Relaxed structures: Mn3Ga

A uniaxial stress strained Mn3Ga along [001]. Positive strain is tensile. The atoms and the rest of the lattice relaxed, so that the only stress is the imposed one.

Mn3Ga (I4/mmm), spin-polarized, relaxed in r2SCAN:
{"group": "I4/mmm", "cell": {"a": 3.817, "c": 7.312}, "sites": [["Ga", "2b", 0, 0, 0.5], ["Mn", "2a", 0, 0, 0], ["Mn", "4d", 0, 0.5, 0.25]]}

Mn3Ga (I4/mmm), spin-polarized, relaxed in PBEsol:
{"group": "I4/mmm", "cell": {"a": 3.709, "c": 6.94}, "sites": [["Ga", "2b", 0, 0, 0.5], ["Mn", "2a", 0, 0, 0], ["Mn", "4d", 0, 0.5, 0.25]]}

Mn3Ga (I4/mmm), spin-polarized, relaxed in r2SCAN+rVV10:
{"group": "I4/mmm", "cell": {"a": 3.798, "c": 7.269}, "sites": [["Ga", "2b", 0, 0, 0.5], ["Mn", "2a", 0, 0, 0], ["Mn", "4d", 0, 0.5, 0.25]]}

Mn3Ga (I4/mmm), -2% uniaxial strain along [001], spin-polarized, relaxed in r2SCAN:
{"group": "I4/mmm", "cell": {"a": 3.84, "c": 7.166}, "sites": [["Ga", "2b", 0, 0, 0.5], ["Mn", "2a", 0, 0, 0], ["Mn", "4d", 0, 0.5, 0.25]]}

Mn3Ga (I4/mmm), -2% uniaxial strain along [001], spin-polarized, relaxed in PBEsol:
{"group": "I4/mmm", "cell": {"a": 3.738, "c": 6.801}, "sites": [["Ga", "2b", 0, 0, 0.5], ["Mn", "2a", 0, 0, 0], ["Mn", "4d", 0, 0.5, 0.25]]}

Mn3Ga (I4/mmm), -2% uniaxial strain along [001], spin-polarized, relaxed in r2SCAN+rVV10:
{"group": "I4/mmm", "cell": {"a": 3.822, "c": 7.123}, "sites": [["Ga", "2b", 0, 0, 0.5], ["Mn", "2a", 0, 0, 0], ["Mn", "4d", 0, 0.5, 0.25]]}

Mn3Ga (I4/mmm), -1% uniaxial strain along [001], spin-polarized, relaxed in r2SCAN:
{"group": "I4/mmm", "cell": {"a": 3.828, "c": 7.239}, "sites": [["Ga", "2b", 0, 0, 0.5], ["Mn", "2a", 0, 0, 0], ["Mn", "4d", 0, 0.5, 0.25]]}

Mn3Ga (I4/mmm), -1% uniaxial strain along [001], spin-polarized, relaxed in PBEsol:
{"group": "I4/mmm", "cell": {"a": 3.723, "c": 6.87}, "sites": [["Ga", "2b", 0, 0, 0.5], ["Mn", "2a", 0, 0, 0], ["Mn", "4d", 0, 0.5, 0.25]]}

Mn3Ga (I4/mmm), -1% uniaxial strain along [001], spin-polarized, relaxed in r2SCAN+rVV10:
{"group": "I4/mmm", "cell": {"a": 3.81, "c": 7.195}, "sites": [["Ga", "2b", 0, 0, 0.5], ["Mn", "2a", 0, 0, 0], ["Mn", "4d", 0, 0.5, 0.25]]}

Mn3Ga (I4/mmm), +1% uniaxial strain along [001], spin-polarized, relaxed in r2SCAN:
{"group": "I4/mmm", "cell": {"a": 3.806, "c": 7.385}, "sites": [["Ga", "2b", 0, 0, 0.5], ["Mn", "2a", 0, 0, 0], ["Mn", "4d", 0, 0.5, 0.25]]}

Mn3Ga (I4/mmm), +1% uniaxial strain along [001], spin-polarized, relaxed in PBEsol:
{"group": "I4/mmm", "cell": {"a": 3.696, "c": 7.009}, "sites": [["Ga", "2b", 0, 0, 0.5], ["Mn", "2a", 0, 0, 0], ["Mn", "4d", 0, 0.5, 0.25]]}

Mn3Ga (I4/mmm), +1% uniaxial strain along [001], spin-polarized, relaxed in r2SCAN+rVV10:
{"group": "I4/mmm", "cell": {"a": 3.788, "c": 7.341}, "sites": [["Ga", "2b", 0, 0, 0.5], ["Mn", "2a", 0, 0, 0], ["Mn", "4d", 0, 0.5, 0.25]]}

Mn3Ga (I4/mmm), +2% uniaxial strain along [001], spin-polarized, relaxed in r2SCAN:
{"group": "I4/mmm", "cell": {"a": 3.796, "c": 7.458}, "sites": [["Ga", "2b", 0, 0, 0.5], ["Mn", "2a", 0, 0, 0], ["Mn", "4d", 0, 0.5, 0.25]]}

Mn3Ga (I4/mmm), +2% uniaxial strain along [001], spin-polarized, relaxed in PBEsol:
{"group": "I4/mmm", "cell": {"a": 3.683, "c": 7.078}, "sites": [["Ga", "2b", 0, 0, 0.5], ["Mn", "2a", 0, 0, 0], ["Mn", "4d", 0, 0.5, 0.25]]}

Mn3Ga (I4/mmm), +2% uniaxial strain along [001], spin-polarized, relaxed in r2SCAN+rVV10:
{"group": "I4/mmm", "cell": {"a": 3.778, "c": 7.413}, "sites": [["Ga", "2b", 0, 0, 0.5], ["Mn", "2a", 0, 0, 0], ["Mn", "4d", 0, 0.5, 0.25]]}

Mn3Ga (I4/mmm), +2% uniaxial strain along [001], other dimensions held, spin-polarized, relaxed in r2SCAN:
{"group": "I4/mmm", "cell": {"a": 3.817, "c": 7.458}, "sites": [["Ga", "2b", 0, 0, 0.5], ["Mn", "2a", 0, 0, 0], ["Mn", "4d", 0, 0.5, 0.25]]}

Mn3Ga (I4/mmm), +2% uniaxial strain along [001], other dimensions held, spin-polarized, relaxed in PBEsol:
{"group": "I4/mmm", "cell": {"a": 3.709, "c": 7.078}, "sites": [["Ga", "2b", 0, 0, 0.5], ["Mn", "2a", 0, 0, 0], ["Mn", "4d", 0, 0.5, 0.25]]}

Mn3Ga (I4/mmm), +2% uniaxial strain along [001], other dimensions held, spin-polarized, relaxed in r2SCAN+rVV10:
{"group": "I4/mmm", "cell": {"a": 3.799, "c": 7.413}, "sites": [["Ga", "2b", 0, 0, 0.5], ["Mn", "2a", 0, 0, 0], ["Mn", "4d", 0, 0.5, 0.25]]}
